Relaxed structures: Sb2Te3

In a sheet of Sb2Te3, every Te atom was replaced by S or Se. Each began in the structure of Sb2Te3, and the atoms and the in-plane lattice relaxed within its symmetry.

A sheet of Sb2S3, unstable to distortion according to a learned potential, relaxed in PBE (Quantum ESPRESSO):
5
Lattice="3.9236 0 0 -1.9618 3.3979 0 0 0 19.5391" pbc="T T F"
S 0 2.265 6.509
Sb 1.962 1.133 7.946
S 0 0 9.77
Sb 0 2.265 11.593
S 1.962 1.133 13.03
